Hf2Zr3C5 (R-3m)

The starting structure is that of ZrC (Fm-3m), with 2/5 of the Zr replaced by Hf in one ordered arrangement.

Method
VASP relaxed the cell in PBEsol, with PBE PAW potentials (C, Zr_sv, Hf_pv), a 520 eV cutoff, Gaussian smearing of 0.1 eV. A copy was also relaxed with the machine-learned potential PET-OMAD-S.

Computing times, on virtual CPUs of a shared server
Method | k-points | One run
PBEsol (VASP) | 11×11×11 | 2.7 min on 8 CPUs
PET-OMAD-S | n/a | under 1 s on 1 CPU
One run is the wall time to compute the 10-atom cell from scratch, at fixed geometry with those k-points, plus any analysis of its bands, orbitals and charges, which differs between methods.

The density of states is a broadened average over interpolated bands, and can be 20% or more from the value at the Fermi level itself. The formation energy's elemental references include diamond-cubic C. The k-mesh alone can make changes of about 3% in the density of states, so its trend here is hardly resolved.

Structure
The crystal is trigonal (R-3m). Its primitive cell in extended XYZ format, in Å:
10
Lattice="0 3.2848 0 -2.8447 1.6424 0 0.9482 -1.6424 13.4069" pbc="T T T"
C -1.896 3.285 9.414
C -0.948 1.642 6.703
C 0 0 3.992
C -1.896 3.285 1.358
C 0 0 12.049
Zr 0 0 8.056
Zr -1.896 3.285 5.351
Zr 0 0 0
Hf -0.948 1.642 10.731
Hf -0.948 1.642 2.675

Properties
Property | PBEsol | PET-OMAD-S
Formation energy (eV/atom) | −0.972 | −0.964
Volume per atom (Å³) | 12.53 | 12.53
Bulk modulus (GPa) | n/a | 227
Density of states at E_F (states/eV per atom) | 0.15 | n/a

It has no band gap in PBEsol, and the states at the Fermi level are mainly C p and Zr d.

Stability
At 0 K, PET-OMAD-S finds no imaginary vibration in a supercell of 40 atoms.